Relaxed structures: Pt7NiGe3Si5

Biaxial strain was applied to Pt7NiGe3Si5 in the (001) plane. Positive strain is tensile. Indices refer to the conventional cell of the ordered crystal (Pm). The atoms and the rest of the lattice relaxed, so that the only stress is the imposed one.

Pt7NiGe3Si5 (Pm), -2.4% biaxial strain in the (001) plane, relaxed in PBEsol (VASP):
{"group": "Pm", "cell": {"a": 5.431, "b": 3.516, "c": 12.36, "beta": 90.18}, "sites": [["Ge", "1a", 0.6814, 0, 0.9572], ["Ge", "1a", 0.6848, 0, 0.4666], ["Ge", "1b", 0.283, 0.5, 0.5517], ["Ni", "1a", 0.9952, 0, 0.6086], ["Pt", "1a", 0.0071, 0, 0.0995], ["Pt", "1a", 0.5038, 0, 0.1526], ["Pt", "1a", 0.5054, 0, 0.6572], ["Pt", "1b", 0.0015, 0.5, 0.397], ["Pt", "1b", 0.0103, 0.5, 0.9022], ["Pt", "1b", 0.499, 0.5, 0.3404], ["Pt", "1b", 0.4996, 0.5, 0.8396], ["Si", "1a", 0.1697, 0, 0.7833], ["Si", "1a", 0.188, 0, 0.2895], ["Si", "1b", 0.3212, 0.5, 0.0387], ["Si", "1b", 0.8228, 0.5, 0.21], ["Si", "1b", 0.8273, 0.5, 0.7059]]}

Pt7NiGe3Si5 (Pm), -1.2% biaxial strain in the (001) plane, relaxed in PBEsol (VASP):
{"group": "Pm", "cell": {"a": 5.498, "b": 3.56, "c": 12.167, "beta": 90.03}, "sites": [["Ge", "1a", 0.6826, 0, 0.0437], ["Ge", "1a", 0.6843, 0, 0.5354], ["Ge", "1b", 0.2903, 0.5, 0.448], ["Ni", "1a", 0.9958, 0, 0.3946], ["Pt", "1a", 0.0059, 0, 0.8998], ["Pt", "1a", 0.5013, 0, 0.8471], ["Pt", "1a", 0.5067, 0, 0.3421], ["Pt", "1b", 0.0005, 0.5, 0.6008], ["Pt", "1b", 0.0104, 0.5, 0.0981], ["Pt", "1b", 0.4972, 0.5, 0.6595], ["Pt", "1b", 0.5, 0.5, 0.1595], ["Si", "1a", 0.1695, 0, 0.2165], ["Si", "1a", 0.1859, 0, 0.7084], ["Si", "1b", 0.3213, 0.5, 0.9603], ["Si", "1b", 0.8214, 0.5, 0.7906], ["Si", "1b", 0.8269, 0.5, 0.2955]]}

Pt7NiGe3Si5 (Pm), +1.2% biaxial strain in the (001) plane, relaxed in PBEsol (VASP):
{"group": "Pm", "cell": {"a": 5.631, "b": 3.646, "c": 11.844, "beta": 90.32}, "sites": [["Ge", "1a", 0.6851, 0, 0.0459], ["Ge", "1a", 0.6858, 0, 0.539], ["Ge", "1b", 0.2971, 0.5, 0.4469], ["Ni", "1a", 0.9942, 0, 0.3967], ["Pt", "1a", 0.0029, 0, 0.8988], ["Pt", "1a", 0.4962, 0, 0.8472], ["Pt", "1a", 0.5065, 0, 0.3419], ["Pt", "1b", 0.0003, 0.5, 0.5983], ["Pt", "1b", 0.0128, 0.5, 0.0984], ["Pt", "1b", 0.4959, 0.5, 0.6595], ["Pt", "1b", 0.5019, 0.5, 0.1583], ["Si", "1a", 0.1698, 0, 0.2153], ["Si", "1a", 0.1843, 0, 0.7052], ["Si", "1b", 0.3222, 0.5, 0.9586], ["Si", "1b", 0.8196, 0.5, 0.7921], ["Si", "1b", 0.8254, 0.5, 0.2979]]}

Pt7NiGe3Si5 (Pm), +2.4% biaxial strain in the (001) plane, relaxed in PBEsol (VASP):
{"group": "Pm", "cell": {"a": 5.698, "b": 3.689, "c": 11.7, "beta": 90.46}, "sites": [["Ge", "1a", 0.6861, 0, 0.0471], ["Ge", "1a", 0.6867, 0, 0.5407], ["Ge", "1b", 0.2996, 0.5, 0.4463], ["Ni", "1a", 0.9923, 0, 0.3971], ["Pt", "1a", 0.0008, 0, 0.8983], ["Pt", "1a", 0.4929, 0, 0.8474], ["Pt", "1a", 0.5054, 0, 0.3419], ["Pt", "1b", 0.0011, 0.5, 0.5974], ["Pt", "1b", 0.0149, 0.5, 0.0982], ["Pt", "1b", 0.4963, 0.5, 0.6595], ["Pt", "1b", 0.5037, 0.5, 0.1581], ["Si", "1a", 0.1693, 0, 0.2147], ["Si", "1a", 0.1834, 0, 0.7037], ["Si", "1b", 0.3231, 0.5, 0.9578], ["Si", "1b", 0.8192, 0.5, 0.7928], ["Si", "1b", 0.8253, 0.5, 0.2988]]}

Pt7NiGe3Si5 (Pm), +2.4% biaxial strain in the (001) plane, other dimensions held, relaxed in PBEsol (VASP):
{"group": "Pm", "cell": {"a": 5.698, "b": 3.689, "c": 11.997, "beta": 90.19}, "sites": [["Ge", "1a", 0.687, 0, 0.046], ["Ge", "1a", 0.6878, 0, 0.5392], ["Ge", "1b", 0.2952, 0.5, 0.4471], ["Ni", "1a", 0.9901, 0, 0.3942], ["Pt", "1a", 0.4919, 0, 0.8484], ["Pt", "1a", 0.5023, 0, 0.3423], ["Pt", "1a", 0.9986, 0, 0.8974], ["Pt", "1b", 0.0047, 0.5, 0.6005], ["Pt", "1b", 0.0171, 0.5, 0.0988], ["Pt", "1b", 0.4999, 0.5, 0.6601], ["Pt", "1b", 0.5054, 0.5, 0.1581], ["Si", "1a", 0.172, 0, 0.2145], ["Si", "1a", 0.1873, 0, 0.7056], ["Si", "1b", 0.3208, 0.5, 0.9586], ["Si", "1b", 0.8182, 0.5, 0.7923], ["Si", "1b", 0.8216, 0.5, 0.297]]}
